VMo4 (C2/m)

The starting structure is a calculated one from the Alexandria database (agm005544764).

How was it computed?
We optimised the atoms and lattice with plane-wave r2SCAN in our DFT code, keeping the symmetry. We then ran the hybrid HSE06 (our DFT code) and the hybrid HSEsol+SOC (our DFT code) on the result. For comparison we relaxed it with PBEsol (our DFT code).

Computing times, on virtual CPUs of a shared AMD EPYC server
Method | k-points | One run
r2SCAN (our DFT code) | 8×8×13 | 72 s on 1 CPU
r2SCAN (VASP) | 8×8×13 | not given
PBEsol (our DFT code) | 8×8×13 | 39 s on 1 CPU
rMS-RPBEl (VASP) | 8×8×13 | not given
r2SCAN+SOC (our DFT code) | 8×8×13 | 72 s on 2 CPUs
HSE06 (our DFT code) | 8×8×12 | 38 s on 8 CPUs
HSEsol+SOC (our DFT code) | 8×8×12 | 2.5 min on 16 CPUs
One run is the wall time to compute the 5-atom cell from scratch, at fixed geometry with those k-points, plus any analysis of its bands, orbitals and charges, which differs between methods.

HSE06 tends to make a metal's bands too wide and its moments too large, so a GGA is often nearer to measurement. HSEsol+SOC tends to make a metal's bands too wide and its moments too large, so a GGA is often nearer to measurement. HSEsol is HSE06's screened hybrid on PBEsol in place of PBE. The density of states is a broadened average over interpolated bands, and can be 20% or more from the value at the Fermi level itself.

Where are the atoms?
Monoclinic, C2/m (No. 12), with a = 12.832 Å, b = 4.400 Å, c = 2.708 Å, β = 98.0°
V 2a (0, 0, 0)
Mo 4i (0.1979, 0, 0.797), 4i (0.5985, 0, 0.401)

What does the calculation predict?
Property | Method and value
Formation energy (eV/atom) | r2SCAN gives −0.083, PBEsol gives −0.079
Volume per atom (Å³) | r2SCAN gives 15.14, PBEsol gives 14.84
Bulk modulus (GPa) | PBEsol gives 267
Density of states at E_F (states/eV per atom) | r2SCAN gives 0.50, HSE06 gives 0.41, PBEsol gives 0.53, HSEsol+SOC gives 0.41
Shear modulus (GPa) | PBEsol gives 117
Debye temperature from elasticity (K) | PBEsol gives 470
Highest phonon at Γ (cm⁻¹) | PBEsol gives 267

It has no band gap in r2SCAN, and the states at the Fermi level are mainly Mo d and V d. It has none in HSE06 or HSEsol+SOC either.

What is known of its stability?
At 0 K, PBEsol finds no imaginary vibration at the zone centre.